Relaxed structures: WIr3

In WIr3, one W atom in 6 was replaced by Mo, Ta or Re. All runs used one cell of 24 atoms, in which the atoms and the lattice relaxed.

Mo substituting for W in WIr3 (P63/mmc), 1 in 6, relaxed in r2SCAN (VASP):
{"group": "R32", "cell": {"a": 9.553, "c": 13.221}, "sites": [["Ir", "9d", 0, 0.167, 0], ["Ir", "9e", 0, 0.4996, 0.5], ["Ir", "18f", 0.0001, 0.4996, 0.8334], ["Ir", "18f", 0.0001, 0.1668, 0.6667], ["Mo", "3b", 0, 0, 0.5], ["W", "6c", 0, 0, 0.1666], ["W", "9d", 0, 0.6664, 0]]}

Mo substituting for W in WIr3 (P63/mmc), 1 in 6, relaxed in PBEsol (VASP):
{"group": "R32", "cell": {"a": 9.509, "c": 13.159}, "sites": [["Ir", "9d", 0, 0.4995, 0], ["Ir", "9e", 0, 0.1671, 0.5], ["Ir", "18f", 0, 0.4994, 0.6666], ["Ir", "18f", 0.0001, 0.1669, 0.1667], ["Mo", "3a", 0, 0, 0], ["W", "6c", 0, 0, 0.3334], ["W", "9e", 0, 0.6665, 0.5]]}

Ta substituting for W in WIr3 (P63/mmc), 1 in 6, relaxed in r2SCAN (VASP):
{"group": "R32", "cell": {"a": 9.569, "c": 13.239}, "sites": [["Ir", "9d", 0, 0.4997, 0], ["Ir", "9e", 0, 0.1668, 0.5], ["Ir", "18f", 0, 0.1685, 0.1674], ["Ir", "18f", 0.0015, 0.5008, 0.3331], ["Ta", "3a", 0, 0, 0], ["W", "6c", 0, 0, 0.3327], ["W", "9e", 0, 0.666, 0.5]]}

Ta substituting for W in WIr3 (P63/mmc), 1 in 6, relaxed in PBEsol (VASP):
{"group": "R32", "cell": {"a": 9.524, "c": 13.181}, "sites": [["Ir", "9d", 0, 0.4996, 0], ["Ir", "9e", 0, 0.1669, 0.5], ["Ir", "18f", 0, 0.1685, 0.1674], ["Ir", "18f", 0.0014, 0.5006, 0.3331], ["Ta", "3a", 0, 0, 0], ["W", "6c", 0, 0, 0.3327], ["W", "9e", 0, 0.6661, 0.5]]}

Re substituting for W in WIr3 (P63/mmc), 1 in 6, relaxed in r2SCAN (VASP):
{"group": "R32", "cell": {"a": 9.551, "c": 13.207}, "sites": [["Ir", "9d", 0, 0.1674, 0], ["Ir", "9e", 0, 0.4994, 0.5], ["Ir", "18f", 0.0003, 0.1659, 0.6665], ["Ir", "18f", 0.0004, 0.4995, 0.1664], ["Re", "3b", 0, 0, 0.5], ["W", "6c", 0, 0, 0.1661], ["W", "9d", 0, 0.6672, 0]]}

Re substituting for W in WIr3 (P63/mmc), 1 in 6, relaxed in PBEsol (VASP):
{"group": "R32", "cell": {"a": 9.508, "c": 13.147}, "sites": [["Ir", "9d", 0, 0.1675, 0], ["Ir", "9e", 0, 0.4994, 0.5], ["Ir", "18f", 0.0002, 0.166, 0.6665], ["Ir", "18f", 0.0004, 0.4995, 0.1664], ["Re", "3b", 0, 0, 0.5], ["W", "6c", 0, 0, 0.1661], ["W", "9d", 0, 0.6672, 0]]}
